Relaxed structures: Cu2AuAg

Biaxial strain was applied to Cu2AuAg in the (001) plane. Positive strain is tensile. Indices refer to the conventional cell of the ordered crystal (Pmm2). On the hexagonal axes of the simpler crystal in which Ag and Au aren't told apart, (001) is of the type {10-10}. The atoms and the rest of the lattice relaxed, so that the only stress is the imposed one.

Cu2AuAg (Pmm2), relaxed in PBEsol (VASP):
{"group": "Pmm2", "cell": {"a": 2.75, "b": 4.332, "c": 4.821}, "sites": [["Ag", "1b", 0, 0.5, 0.0019], ["Au", "1d", 0.5, 0.5, 0.5016], ["Cu", "1a", 0, 0, 0.3339], ["Cu", "1c", 0.5, 0, 0.8293]]}

Cu2AuAg (Pmm2), -1% biaxial strain in the (001) plane, relaxed in PBEsol (VASP):
{"group": "Pmm2", "cell": {"a": 2.723, "b": 4.288, "c": 4.875}, "sites": [["Ag", "1b", 0, 0.5, 0.0041], ["Au", "1d", 0.5, 0.5, 0.5039], ["Cu", "1a", 0, 0, 0.3311], ["Cu", "1c", 0.5, 0, 0.8276]]}

Cu2AuAg (Pmm2), -0.5% biaxial strain in the (001) plane, relaxed in PBEsol (VASP):
{"group": "Pmm2", "cell": {"a": 2.737, "b": 4.31, "c": 4.847}, "sites": [["Ag", "1b", 0, 0.5, 0.003], ["Au", "1d", 0.5, 0.5, 0.5028], ["Cu", "1a", 0, 0, 0.3325], ["Cu", "1c", 0.5, 0, 0.8285]]}

Cu2AuAg (Pmm2), +0.5% biaxial strain in the (001) plane, relaxed in PBEsol (VASP):
{"group": "Pmm2", "cell": {"a": 2.764, "b": 4.353, "c": 4.795}, "sites": [["Ag", "1b", 0, 0.5, 0.0006], ["Au", "1d", 0.5, 0.5, 0.5003], ["Cu", "1a", 0, 0, 0.3354], ["Cu", "1c", 0.5, 0, 0.8304]]}

Cu2AuAg (Pmm2), +1% biaxial strain in the (001) plane, relaxed in PBEsol (VASP):
{"group": "Pmm2", "cell": {"a": 2.778, "b": 4.375, "c": 4.77}, "sites": [["Ag", "1b", 0, 0.5, 0.9993], ["Au", "1d", 0.5, 0.5, 0.499], ["Cu", "1a", 0, 0, 0.3369], ["Cu", "1c", 0.5, 0, 0.8315]]}

Cu2AuAg (Pmm2), +1% biaxial strain in the (001) plane, other dimensions held, relaxed in PBEsol (VASP):
{"group": "Pmm2", "cell": {"a": 2.778, "b": 4.375, "c": 4.821}, "sites": [["Ag", "1b", 0, 0.5, 0.0007], ["Au", "1d", 0.5, 0.5, 0.5003], ["Cu", "1a", 0, 0, 0.3362], ["Cu", "1c", 0.5, 0, 0.8295]]}
